Crystal record: ScHfTi2N4 (P2/m)

The starting structure is a calculated one from the Alexandria database (agm004811218).

We optimised the atoms and lattice with plane-wave r2SCAN in VASP, keeping the symmetry. We then ran RPA@r2SCAN (VASP) on the result. For comparison we relaxed it with PBEsol (VASP) and the machine-learned potential PET-OMat-S.

Computing times, on virtual CPUs of a shared Intel Xeon server
Method | k-points | One run
r2SCAN (VASP) | 8×13×8 | not given
r2SCAN (GPAW) | 8×13×8 | 12 min on 8 CPUs
PBEsol (VASP) | 8×13×8 | not given
RPA@r2SCAN (VASP) | n/a | not given
PET-OMat-S | n/a | under 1 s on 1 CPU
One run is the wall time to compute the 8-atom cell from scratch, at fixed geometry with those k-points, plus any analysis of its bands, orbitals and charges, which differs between methods. The RPA's time for a cell covers about twenty starts of its program, on the primitive cell and several k-meshes, which count as one run.

The RPA's numerical error is about 5 meV per atom in a crystal with a clear gap and 15 in one without, or at times three times that, so it doesn't resolve smaller differences. The density of states is a broadened average over interpolated bands, and can be 20% or more from the value at the Fermi level itself.

{"space_group": "P2/m (No. 10)", "abc_angstrom": [5.351, 3.098, 5.36], "angles": [90, 109.46, 90], "sites": [["N", "2m", 0.742, 0, 0.2494], ["N", "2n", 0.2604, 0.5, 0.2559], ["Sc", "1a", 0, 0, 0], ["Ti", "1e", 0.5, 0.5, 0], ["Ti", "1g", 0.5, 0, 0.5], ["Hf", "1f", 0, 0.5, 0.5]]}

Property | r2SCAN | PBEsol | RPA@r2SCAN | PET-OMat-S
Formation energy (eV/atom) | −2.049 | −2.006 | −1.855 | −1.847
Volume per atom (Å³) | 10.47 | 10.24 | n/a | 10.58
Bulk modulus (GPa) | n/a | n/a | n/a | 241
Density of states at E_F (states/eV per atom) | 0.37 | 0.36 | n/a | n/a

It has no band gap in r2SCAN, and the states at the Fermi level are mainly Ti d.

At 0 K, PET-OMat-S finds no imaginary vibration in a supercell of 64 atoms.